Relaxed structures: Mg4Cd8Hg4AsTe15

A second As atom was put on Te sites at different distances from the first, in As-doped MgCd2HgTe4. All runs used one cell of 32 atoms, in which the atoms and the lattice relaxed.

Mg4Cd8Hg4AsTe15 (P1), relaxed in r2SCAN:
32
Lattice="6.503 -6.5061 0.0033 -6.4999 -6.5031 0.0019 -0.0029 6.5097 -13.0297" pbc="T T T"
Cd -3.245 -3.227 -12.992
Cd 3.232 -3.22 -13.001
Mg -0.016 0.002 -13.005
Mg 6.476 0.021 -13.018
Te -1.581 -4.847 -11.382
Te -4.899 -1.568 -11.404
Te 1.556 -1.633 -11.382
Te -1.653 1.603 -11.405
Cd 3.246 0.001 -9.805
Hg -0.029 3.267 -9.769
Cd -3.373 0.111 -9.656
Hg 0.251 -3.507 -9.542
Te -1.631 -1.664 -8.216
Te 4.853 -1.608 -8.112
Te 1.636 1.641 -8.13
As 1.741 -4.902 -8.022
Cd 0.109 -6.388 -6.632
Mg 3.19 -3.297 -6.582
Cd -0.048 -0.029 -6.558
Mg -3.232 -3.219 -6.546
Te 1.617 -8.138 -4.938
Te -1.626 -4.862 -4.945
Te 4.848 -4.853 -4.93
Te 1.625 -1.652 -4.933
Cd -0.005 -9.755 -3.27
Hg -3.256 -6.494 -3.291
Hg 3.236 -6.51 -3.275
Cd -0.004 -3.262 -3.262
Te -1.614 -8.108 -1.621
Te -4.898 -4.883 -1.617
Te 1.608 -4.888 -1.589
Te -1.614 -1.61 -1.616

Mg4Cd8Hg4AsTe15 (P1), relaxed in PBEsol:
32
Lattice="6.4447 -6.4499 0.0009 -6.4507 -6.4559 0.0027 0.0049 6.4565 -12.9009" pbc="T T T"
Cd -3.216 -3.209 -12.866
Cd 3.209 -3.195 -12.874
Mg -0.006 0.003 -12.88
Mg 6.423 0.021 -12.889
Te -1.577 -4.804 -11.258
Te -4.848 -1.574 -11.283
Te 1.555 -1.629 -11.26
Te -1.64 1.593 -11.284
Cd 3.223 0 -9.703
Hg -0.023 3.239 -9.671
Cd -3.342 0.104 -9.567
Hg 0.231 -3.46 -9.46
Te -1.606 -1.642 -8.147
Te 1.619 1.62 -8.053
As 1.71 -4.873 -7.958
Te 4.824 -1.585 -8.034
Cd 0.103 -6.34 -6.561
Mg 3.156 -3.27 -6.527
Mg -3.203 -3.192 -6.483
Cd -0.045 -0.028 -6.49
Te 1.589 -8.066 -4.883
Te -1.608 -4.836 -4.889
Te 4.811 -4.816 -4.879
Te 1.606 -1.628 -4.877
Hg -3.233 -6.445 -3.253
Cd -0.011 -9.681 -3.238
Hg 3.209 -6.457 -3.248
Cd -0.006 -3.236 -3.236
Te -1.611 -8.054 -1.609
Te -4.852 -4.84 -1.601
Te 1.604 -4.84 -1.587
Te -1.609 -1.609 -1.608

Mg2Cd4Hg2AsTe7 (P1), close pair, relaxed in r2SCAN:
32
Lattice="6.4449 -6.4633 0.0213 -6.4278 -6.4463 0.0179 -0.012 6.4935 -13.0798" pbc="T T T"
Mg 6.394 0.02 -13.056
Cd 3.197 3.263 -13.049
Te -1.655 1.618 -11.465
Te -1.555 -4.77 -11.384
Te 1.531 -1.594 -11.386
Te -4.859 -1.534 -11.418
Cd 3.221 0.031 -9.814
Hg -0.031 3.231 -9.79
Cd -3.336 0.133 -9.679
Hg 0.268 -3.451 -9.536
Te -1.604 -1.608 -8.193
Te 4.806 -1.59 -8.118
Te 1.602 1.633 -8.124
As 1.725 -4.857 -7.991
Cd 0.144 -6.387 -6.567
Mg 3.214 -3.29 -6.516
Mg -3.214 -3.161 -6.524
Cd -0.145 0.084 -6.462
As 4.82 -4.732 -5.053
Te -1.608 -4.821 -4.937
Te 1.574 -1.626 -4.946
Te 1.633 -8.055 -4.838
Cd -0.117 -9.798 -3.361
Hg 3.49 -6.204 -3.45
Hg -3.229 -6.454 -3.271
Cd 0.003 -3.238 -3.224
Te -1.648 -1.567 -1.652
Te -1.589 -8.079 -1.629
Te 1.63 -4.899 -1.62
Te -4.893 -4.841 -1.635
Cd 3.184 -9.656 0.023
Mg 0.003 -6.479 0.016

Mg2Cd4Hg2AsTe7 (P1), close pair, relaxed in PBEsol:
32
Lattice="6.391 -6.4202 0.027 -6.3791 -6.4084 0.0137 -0.0194 6.4548 -12.9323" pbc="T T T"
Cd -3.208 -3.162 -12.888
Mg 6.335 0.017 -12.903
Te -4.819 -1.538 -11.283
Te -1.657 1.616 -11.325
Te -1.556 -4.728 -11.249
Te 1.519 -1.586 -11.244
Cd 3.192 0.036 -9.7
Hg -0.037 3.213 -9.675
Cd -3.315 0.126 -9.573
Hg 0.24 -3.408 -9.432
Te -1.588 -1.59 -8.115
Te 4.768 -1.565 -8.023
Te 1.575 1.616 -8.033
As 1.69 -4.833 -7.91
Cd 0.136 -6.351 -6.488
Mg -3.194 -3.137 -6.452
Mg 3.176 -3.271 -6.443
Cd -0.151 0.079 -6.39
As 4.779 -4.706 -4.983
Te -1.592 -4.797 -4.876
Te 1.55 -1.601 -4.882
Te 1.604 -7.994 -4.766
Hg 3.44 -6.188 -3.41
Cd -0.124 -9.738 -3.321
Hg -3.208 -6.41 -3.234
Cd 0.002 -3.218 -3.191
Te -1.584 -8.03 -1.616
Te 1.63 -4.856 -1.611
Te -4.849 -4.8 -1.62
Te -1.647 -1.567 -1.645
Cd 3.159 -9.597 0.029
Mg 0.008 -6.433 0.016

Mg2Cd4Hg2AsTe7 (P1), middle pair, relaxed in r2SCAN:
32
Lattice="6.471 -6.4552 0.0351 -6.4547 -6.4389 0 -0.0431 6.482 -13.0358" pbc="T T T"
Te -1.617 -4.757 -11.406
Te 1.526 -1.592 -11.384
Te -4.88 -1.536 -11.439
Te -1.663 1.62 -11.433
Cd 3.204 0.031 -9.795
Hg -0.042 3.263 -9.789
Cd -3.358 0.123 -9.686
Hg 0.229 -3.482 -9.572
Te -1.635 -1.636 -8.225
Te 4.807 -1.574 -8.097
Te 1.594 1.651 -8.103
As 1.711 -4.845 -8.02
Cd 0.117 -6.346 -6.589
Mg 3.197 -3.286 -6.551
Mg -3.207 -3.171 -6.518
Cd -0.056 -0.046 -6.525
Te 1.655 -8.01 -4.87
Te -1.585 -4.789 -4.915
Te 4.79 -4.85 -4.863
Te 1.606 -1.669 -4.904
Cd 0.009 -9.657 -3.274
Hg -3.212 -6.445 -3.294
Cd 0.104 -3.331 -3.123
Hg 2.978 -6.179 -3.041
Te -1.631 -1.547 -1.704
Te -1.606 -8.049 -1.6
Te -4.859 -4.829 -1.628
As 1.499 -4.805 -1.482
Cd 3.138 -3.331 -0.077
Cd 3.272 -9.618 0.012
Mg 6.436 -6.466 0.012
Mg 0.061 -6.416 -0.02

Mg2Cd4Hg2AsTe7 (P1), middle pair, relaxed in PBEsol:
32
Lattice="6.4041 -6.3992 0.0375 -6.4068 -6.4018 0.0003 -0.0356 6.4382 -12.9115" pbc="T T T"
Te -1.618 -4.713 -11.281
Te 1.515 -1.586 -11.262
Te -4.829 -1.54 -11.318
Te -1.648 1.609 -11.318
Cd 3.176 0.035 -9.702
Hg -0.042 3.243 -9.697
Cd -3.329 0.123 -9.6
Hg 0.201 -3.426 -9.484
Te -1.617 -1.61 -8.151
As 1.67 -4.812 -7.95
Te 4.769 -1.544 -8.017
Te 1.571 1.636 -8.032
Cd 0.103 -6.3 -6.52
Mg 3.157 -3.258 -6.493
Mg -3.184 -3.153 -6.458
Cd -0.058 -0.037 -6.461
Te -1.573 -4.764 -4.855
Te 1.615 -7.946 -4.812
Te 4.742 -4.811 -4.803
Te 1.582 -1.638 -4.848
Hg -3.195 -6.4 -3.255
Cd -0.011 -9.588 -3.236
Cd 0.101 -3.3 -3.105
Hg 2.96 -6.161 -3.022
Te -1.63 -1.552 -1.696
Te -1.613 -7.999 -1.58
Te -4.819 -4.793 -1.61
As 1.498 -4.756 -1.485
Cd 3.109 -3.302 -0.072
Cd 3.232 -9.55 0.019
Mg 0.069 -6.366 -0.031
Mg 6.365 -6.418 0.016

Mg2Cd4Hg2AsTe7 (P1), far pair, relaxed in r2SCAN:
32
Lattice="6.4634 -6.4519 0.043 -6.4586 -6.447 0.0039 -0.0418 6.4962 -13.0441" pbc="T T T"
Te -1.625 -4.774 -11.396
Te 1.525 -1.596 -11.4
Te -4.915 -1.509 -11.426
Te -1.698 1.648 -11.443
Cd 3.189 0.023 -9.791
Hg -0.074 3.274 -9.795
Cd -3.373 0.142 -9.684
Hg 0.202 -3.458 -9.574
Te -1.647 -1.613 -8.222
Te 4.792 -1.555 -8.068
Te 1.584 1.669 -8.131
As 1.692 -4.812 -8.024
Cd 0.098 -6.29 -6.58
Mg 3.157 -3.265 -6.531
Mg -3.246 -3.156 -6.535
Cd -0.074 0.013 -6.536
Te 1.621 -7.997 -4.867
Te -1.635 -4.764 -4.907
Te 1.558 -1.634 -4.903
Te 4.747 -4.84 -4.848
Cd -0.014 -9.668 -3.28
Hg -3.266 -6.426 -3.287
Cd -0.128 -3.117 -3.131
Hg 3.444 -6.719 -3.038
Te 1.601 -4.865 -1.651
Te -1.619 -8.027 -1.609
Te -4.873 -4.806 -1.613
As -1.533 -1.616 -1.515
Cd -3.144 -3.094 -0.089
Mg 6.397 -6.485 -0.014
Mg 0.011 -6.435 0.015
Cd 3.198 -3.236 0.001

Mg2Cd4Hg2AsTe7 (P1), far pair, relaxed in PBEsol:
32
Lattice="6.3966 -6.3963 0.0408 -6.4104 -6.4101 0.0034 -0.0307 6.4473 -12.9179" pbc="T T T"
Te -1.619 -4.736 -11.273
Te 1.518 -1.592 -11.279
Te -4.867 -1.517 -11.309
Te -1.689 1.634 -11.324
Cd 3.165 0.026 -9.701
Hg -0.069 3.246 -9.705
Cd -3.343 0.125 -9.594
Hg 0.183 -3.407 -9.49
Te -1.623 -1.596 -8.146
Te 1.566 1.648 -8.058
As 1.656 -4.788 -7.958
Te 4.759 -1.529 -7.995
Cd 0.09 -6.257 -6.515
Mg 3.121 -3.24 -6.482
Mg -3.218 -3.142 -6.471
Cd -0.07 0.012 -6.47
Te -1.619 -4.753 -4.851
Te 1.593 -7.931 -4.808
Te 4.706 -4.802 -4.794
Te 1.538 -1.615 -4.848
Cd -0.024 -9.598 -3.251
Hg -3.249 -6.387 -3.25
Cd -0.133 -3.1 -3.112
Hg 3.395 -6.635 -3.015
Te 1.595 -4.814 -1.65
Te -1.619 -7.98 -1.594
Te -4.831 -4.77 -1.595
As -1.534 -1.62 -1.511
Cd -3.121 -3.082 -0.086
Mg 0.012 -6.382 0.009
Mg 6.321 -6.435 -0.023
Cd 3.169 -3.21 0.004
